Relaxed structures: RuIrNi2Al4

Biaxial strain was applied to RuIrNi2Al4 in the (001) plane. Positive strain is tensile. Indices refer to the conventional cell of the ordered crystal (Pmm2). The atoms and the rest of the lattice relaxed, so that the only stress is the imposed one.

RuIrNi2Al4 (Pmm2), relaxed in PBEsol (VASP):
{"group": "Pmm2", "cell": {"a": 2.975, "b": 4.113, "c": 8.221}, "sites": [["Al", "1c", 0.5, 0, 0.2497], ["Al", "1c", 0.5, 0, 0.7457], ["Al", "1d", 0.5, 0.5, 0.5087], ["Al", "1d", 0.5, 0.5, 0.9946], ["Ir", "1b", 0, 0.5, 0.2586], ["Ni", "1a", 0, 0, 0.5021], ["Ni", "1b", 0, 0.5, 0.7473], ["Ru", "1a", 0, 0, 0.9934]]}

RuIrNi2Al4 (Pmm2), +0.75% biaxial strain in the (001) plane, relaxed in r2SCAN (VASP):
{"group": "Pmm2", "cell": {"a": 3.005, "b": 4.143, "c": 8.176}, "sites": [["Al", "1c", 0.5, 0, 0.2503], ["Al", "1c", 0.5, 0, 0.7458], ["Al", "1d", 0.5, 0.5, 0.5083], ["Al", "1d", 0.5, 0.5, 0.9943], ["Ir", "1b", 0, 0.5, 0.2586], ["Ni", "1a", 0, 0, 0.5032], ["Ni", "1b", 0, 0.5, 0.7463], ["Ru", "1a", 0, 0, 0.9932]]}

RuIrNi2Al4 (Pmm2), +0.75% biaxial strain in the (001) plane, relaxed in PBEsol (VASP):
{"group": "Pmm2", "cell": {"a": 2.997, "b": 4.144, "c": 8.175}, "sites": [["Al", "1c", 0.5, 0, 0.2503], ["Al", "1c", 0.5, 0, 0.7457], ["Al", "1d", 0.5, 0.5, 0.5085], ["Al", "1d", 0.5, 0.5, 0.9943], ["Ir", "1b", 0, 0.5, 0.2583], ["Ni", "1a", 0, 0, 0.5023], ["Ni", "1b", 0, 0.5, 0.7471], ["Ru", "1a", 0, 0, 0.9935]]}

RuIrNi2Al4 (Pmm2), +1.5% biaxial strain in the (001) plane, relaxed in r2SCAN (VASP):
{"group": "Pmm2", "cell": {"a": 3.027, "b": 4.174, "c": 8.13}, "sites": [["Al", "1c", 0.5, 0, 0.2508], ["Al", "1c", 0.5, 0, 0.7458], ["Al", "1d", 0.5, 0.5, 0.5082], ["Al", "1d", 0.5, 0.5, 0.9941], ["Ir", "1b", 0, 0.5, 0.2584], ["Ni", "1a", 0, 0, 0.5034], ["Ni", "1b", 0, 0.5, 0.746], ["Ru", "1a", 0, 0, 0.9933]]}

RuIrNi2Al4 (Pmm2), +1.5% biaxial strain in the (001) plane, relaxed in PBEsol (VASP):
{"group": "Pmm2", "cell": {"a": 3.02, "b": 4.175, "c": 8.128}, "sites": [["Al", "1c", 0.5, 0, 0.2507], ["Al", "1c", 0.5, 0, 0.7457], ["Al", "1d", 0.5, 0.5, 0.5084], ["Al", "1d", 0.5, 0.5, 0.9941], ["Ir", "1b", 0, 0.5, 0.2581], ["Ni", "1a", 0, 0, 0.5024], ["Ni", "1b", 0, 0.5, 0.7468], ["Ru", "1a", 0, 0, 0.9937]]}

RuIrNi2Al4 (Pmm2), +2.25% biaxial strain in the (001) plane, relaxed in r2SCAN (VASP):
{"group": "Pmm2", "cell": {"a": 3.049, "b": 4.205, "c": 8.082}, "sites": [["Al", "1c", 0.5, 0, 0.2512], ["Al", "1c", 0.5, 0, 0.7457], ["Al", "1d", 0.5, 0.5, 0.5081], ["Al", "1d", 0.5, 0.5, 0.9939], ["Ir", "1b", 0, 0.5, 0.2583], ["Ni", "1a", 0, 0, 0.5035], ["Ni", "1b", 0, 0.5, 0.7458], ["Ru", "1a", 0, 0, 0.9935]]}

RuIrNi2Al4 (Pmm2), +2.25% biaxial strain in the (001) plane, relaxed in PBEsol (VASP):
{"group": "Pmm2", "cell": {"a": 3.042, "b": 4.205, "c": 8.08}, "sites": [["Al", "1c", 0.5, 0, 0.2512], ["Al", "1c", 0.5, 0, 0.7456], ["Al", "1d", 0.5, 0.5, 0.5083], ["Al", "1d", 0.5, 0.5, 0.9939], ["Ir", "1b", 0, 0.5, 0.2579], ["Ni", "1a", 0, 0, 0.5026], ["Ni", "1b", 0, 0.5, 0.7466], ["Ru", "1a", 0, 0, 0.9938]]}

RuIrNi2Al4 (Pmm2), +2.25% biaxial strain in the (001) plane, other dimensions held, relaxed in r2SCAN (VASP):
{"group": "Pmm2", "cell": {"a": 3.049, "b": 4.205, "c": 8.222}, "sites": [["Al", "1c", 0.5, 0, 0.2499], ["Al", "1c", 0.5, 0, 0.7464], ["Al", "1d", 0.5, 0.5, 0.5075], ["Al", "1d", 0.5, 0.5, 0.995], ["Ir", "1b", 0, 0.5, 0.2586], ["Ni", "1a", 0, 0, 0.5031], ["Ni", "1b", 0, 0.5, 0.7462], ["Ru", "1a", 0, 0, 0.9934]]}

RuIrNi2Al4 (Pmm2), +2.25% biaxial strain in the (001) plane, other dimensions held, relaxed in PBEsol (VASP):
{"group": "Pmm2", "cell": {"a": 3.042, "b": 4.205, "c": 8.221}, "sites": [["Al", "1c", 0.5, 0, 0.2498], ["Al", "1c", 0.5, 0, 0.7463], ["Al", "1d", 0.5, 0.5, 0.5078], ["Al", "1d", 0.5, 0.5, 0.995], ["Ir", "1b", 0, 0.5, 0.2583], ["Ni", "1a", 0, 0, 0.5021], ["Ni", "1b", 0, 0.5, 0.7471], ["Ru", "1a", 0, 0, 0.9937]]}
